Relaxed structures: BeHgZnTe3

Films of BeHgZnTe3 with (010) faces were cut to different thicknesses. Each has the bulk's composition, and bare surfaces. Indices refer to the conventional cell of the ordered crystal (Cm). The in-plane lattice was held at the bulk's, and all atoms relaxed.

The (010) surface of BeHgZnTe3 (Cm), 4.3 Å film, relaxed in r2SCAN (VASP):
12
Lattice="12.8998 -0.0003 0 -0.0045 6.1628 0 0 0 15.129" pbc="T T F"
Te 8.722 4.613 6.344
Te 4.052 4.85 6.272
Te 0.114 5.088 6.268
Be 2.141 5.942 7.218
Hg 6.433 5.934 7.234
Zn 10.765 5.926 7.267
Zn 4.317 2.845 7.862
Be 8.593 2.86 7.911
Hg 12.885 2.853 7.895
Te 2.274 1.532 8.785
Te 10.504 1.769 8.857
Te 6.566 2.007 8.861

The (010) surface of BeHgZnTe3 (Cm), 4.3 Å film, relaxed in PBEsol (Quantum ESPRESSO):
12
Lattice="12.7846 0.0002 0 -0.0042 6.1134 0 0 0 15.129" pbc="T T F"
Te 8.645 4.576 6.31
Te 4.005 4.814 6.267
Te 0.124 5.038 6.269
Be 2.121 5.897 7.245
Hg 6.377 5.886 7.22
Zn 10.668 5.885 7.26
Zn 4.278 2.828 7.869
Be 8.515 2.841 7.884
Hg 12.772 2.829 7.909
Te 2.254 1.519 8.819
Te 10.399 1.757 8.862
Te 6.518 1.981 8.86

The (010) surface of BeHgZnTe3 (Cm), 6.4 Å film, relaxed in r2SCAN (VASP):
18
Lattice="12.8998 -0.0003 0 -0.0045 6.1628 0 0 0 17.2579" pbc="T T F"
Te 0.138 4.877 6.19
Te 4.008 4.646 6.324
Te 8.741 4.437 6.45
Hg 6.418 5.887 6.922
Be 2.116 5.916 6.996
Zn 10.801 5.909 6.961
Te 2.223 1.501 8.629
Te 10.605 1.74 8.629
Te 6.523 1.979 8.629
Zn 4.219 3.331 8.629
Be 8.635 3.28 8.629
Hg 0.045 3.4 8.629
Be 2.116 5.916 10.262
Hg 6.418 5.887 10.336
Zn 10.801 5.909 10.297
Te 8.741 4.437 10.808
Te 4.008 4.646 10.934
Te 0.138 4.877 11.067

The (010) surface of BeHgZnTe3 (Cm), 6.4 Å film, relaxed in PBEsol (Quantum ESPRESSO):
18
Lattice="12.7846 0.0002 0 -0.0042 6.1134 0 0 0 17.2579" pbc="T T F"
Te 0.138 4.828 6.193
Te 3.965 4.596 6.328
Te 8.663 4.383 6.46
Hg 6.358 5.832 6.947
Be 2.093 5.864 7.028
Zn 10.703 5.867 6.99
Te 2.203 1.508 8.629
Te 10.516 1.756 8.629
Te 6.472 1.964 8.629
Zn 4.189 3.318 8.629
Be 8.557 3.263 8.629
Hg 0.056 3.397 8.629
Be 2.093 5.864 10.23
Hg 6.358 5.832 10.311
Zn 10.703 5.867 10.268
Te 8.663 4.383 10.798
Te 3.965 4.596 10.93
Te 0.138 4.828 11.065

The (010) surface of BeHgZnTe3 (Cm), 8.5 Å film, relaxed in r2SCAN (VASP):
24
Lattice="12.8998 -0.0003 0 -0.0045 6.1628 0 0 0 19.3869" pbc="T T F"
Te 0.141 4.922 6.173
Te 3.99 4.652 6.275
Te 8.754 4.399 6.411
Hg 6.421 5.795 6.965
Zn 10.79 5.856 7.043
Be 2.12 5.887 7.087
Zn 4.24 3.228 8.475
Be 8.626 3.193 8.52
Hg 0.034 3.264 8.458
Te 6.535 1.9 8.596
Te 2.241 1.452 8.738
Te 10.573 1.671 8.695
Te 8.688 4.533 10.649
Te 4.12 4.753 10.691
Te 0.083 4.981 10.791
Be 2.179 0.111 10.867
Zn 10.692 0.147 10.912
Hg 6.486 0.183 10.929
Zn 4.343 2.775 12.344
Be 8.572 2.805 12.3
Hg 12.874 2.713 12.422
Te 2.306 1.318 12.976
Te 10.442 1.571 13.112
Te 6.593 1.84 13.214

The (010) surface of BeHgZnTe3 (Cm), 8.5 Å film, relaxed in PBEsol (Quantum ESPRESSO):
24
Lattice="12.7846 0.0002 0 -0.0042 6.1134 0 0 0 19.3869" pbc="T T F"
Te 0.149 4.865 6.186
Te 3.947 4.61 6.282
Te 8.676 4.349 6.416
Hg 6.364 5.746 6.988
Be 2.099 5.83 7.128
Zn 10.698 5.805 7.071
Hg 0.039 3.248 8.478
Zn 4.196 3.217 8.484
Be 8.549 3.177 8.523
Te 6.479 1.891 8.604
Te 10.477 1.672 8.707
Te 2.219 1.443 8.765
Te 8.609 4.5 10.621
Te 4.082 4.729 10.679
Te 0.085 4.947 10.783
Be 2.159 0.12 10.864
Hg 6.433 0.191 10.908
Zn 10.59 0.16 10.903
Zn 4.308 2.748 12.316
Be 8.493 2.774 12.258
Hg 12.759 2.69 12.399
Te 2.286 1.292 12.971
Te 10.341 1.553 13.105
Te 6.543 1.808 13.201
